MnTl12 (Im-3)

This crystal was built from MnAl12 (Im-3) by replacing Al by Tl.

We optimised the atoms and lattice with plane-wave r2SCAN in VASP, keeping the symmetry. For comparison we relaxed it with PBEsol (VASP), the machine-learned potential SevenNet-l3i5 and r2SCAN+rVV10 (VASP).

Computing times, on virtual CPUs of a shared AMD EPYC server
Method | k-points | One run
r2SCAN (VASP) | 6×6×6 | not given
PBEsol (VASP) | 6×6×6 | not given
r2SCAN+rVV10 (VASP) | 6×6×6 | not given
OFR2 (VASP) | 6×6×6 | not given
SevenNet-l3i5 | n/a | under 1 s on 1 CPU
PBEsol+DMFT (w2dynamics) | 6×6×6 | 16 min on 8 CPUs
One run is the wall time to compute the 13-atom cell from scratch, at fixed geometry with those k-points, plus any analysis of its bands, orbitals and charges, which differs between methods. DMFT's k-points and times are for primitive cells, which can have fewer atoms, and one run covers its bands and all the iterations of its loop.

r2SCAN tends to overstate a metal's moments. The formation energy's elemental references include antiferromagnetic fcc Mn. Optical values are for the mean permittivity over polarisations, from direct transitions, broadened by 0.1 eV or more, and lack excitons, local fields and phonons. They have a k-mesh of their own (8×8×8), which can leave them a few per cent off. Free electrons have Gaussian fillings of 0.2 eV here, and an assumed damping of 0.1 eV. In tests on known metals, the reflectance of orange or red light was typically 5 points off, but up to 30 in coloured ones such as copper and gold. In tests on known crystals, the index and extinction at 193 nm were typically 0.1 off, and at times 0.6. The density of states is a broadened average over interpolated bands, and can be 20% or more from the value at the Fermi level itself. The spins were started parallel, and another order may lie lower.

{"space_group": "Im-3 (No. 204)", "abc_angstrom": [9.106, 9.106, 9.106], "angles": [90, 90, 90], "sites": [["Tl", "24g", 0, 0.3107, 0.1813], ["Mn", "2a", 0, 0, 0]]}

Property | r2SCAN | PBEsol | SevenNet-l3i5 | r2SCAN+rVV10
Formation energy (eV/atom) | 0.088 | 0.141 | 0.118 | 0.089
Spin moment per atom (μB) | 0.33 | 0.30 | n/a | 0.32
Volume per atom (Å³) | 29.04 | 27.42 | 30.57 | 28.20
Reflectance at 589 nm (%) | 78.6 | 79.0 | n/a | n/a
Refractive index at 589 nm | 1.72 | 1.93 | n/a | n/a
Extinction coefficient at 193 nm | 1.64 | 1.73 | n/a | n/a
Density of states within 0.4 eV of E_F (states/eV per atom) | 0.52 | 0.54 | n/a | 0.50

It has no band gap in r2SCAN. r2SCAN-L in the program VASP has no result, as it failed a test of convergence. Dynamical mean-field theory (PBEsol+DMFT in w2dynamics; U = 6 eV and J = 0.76 eV on Mn d) describes the paramagnet at 600 K. Such results depend on U and J. The paramagnet is a metal whose carriers scatter strongly off the large moments of Mn, so no mass enhancement is given. It has unscreened d moments of up to 4.0 μB.

At 0 K, SevenNet-l3i5 finds almost no stiffness against one strain. In r2SCAN it is unstable against its elements.